Computed properties of SnMo3Se2Te6 (Imm2)

SnMo3Se2Te6 was modelled from WMo3Se2Te6 (Imm2; itself made from MoTe2 by substitution) by replacing W by Sn.

Structure relaxed by rVV10 in a DFT program.

Computing times, on virtual CPUs of a shared Intel Xeon (Granite Rapids) server
Method | k-points | One run
rVV10 | 10×10×10 | 3.2 min on 12 CPUs
r2SCAN+rVV10 | 10×10×10 | 4.9 min on 4 CPUs
HSE06 | 5×5×5 | 5.7 min on 12 CPUs
One run is the wall time to compute the 12-atom cell from scratch, at fixed geometry with those k-points, plus any analysis of its bands, orbitals and charges, which differs between methods.

An atom moved by 1.1 Å as the cell relaxed, so its bonds may not be those that it was built with. The density of states is a broadened average over interpolated bands, and can be 20% or more from the value at the Fermi level itself. The geometry comes from the rVV10 functional, which tends to make lattice constants too large, by up to about 3%.

The crystal is orthorhombic (Imm2). Its primitive cell in extended XYZ format, in Å:
12
Lattice="0 3.4545 0 6.0816 0 0 3.0408 1.7273 -15.1321" pbc="T T T"
Se 1.562 1.727 -5.967
Se 4.603 3.455 -9.166
Mo 2.59 3.455 -7.566
Mo 2.987 0 0
Mo 5.63 1.727 -7.566
Te 4.72 1.727 -12.458
Te 1.679 3.455 -2.674
Te 7.653 1.727 -9.48
Te 4.612 3.455 -5.653
Te 7.462 3.455 -13.37
Te 4.421 1.727 -1.762
Sn 0.734 1.727 0

Method | Formation energy (eV/atom) | Volume per atom (Å³) | Density of states within 0.4 eV of E_F (states/eV per atom)
rVV10 | −0.151 | 26.49 | 0.34

It has no band gap in rVV10, and the states at the Fermi level are mainly Te p.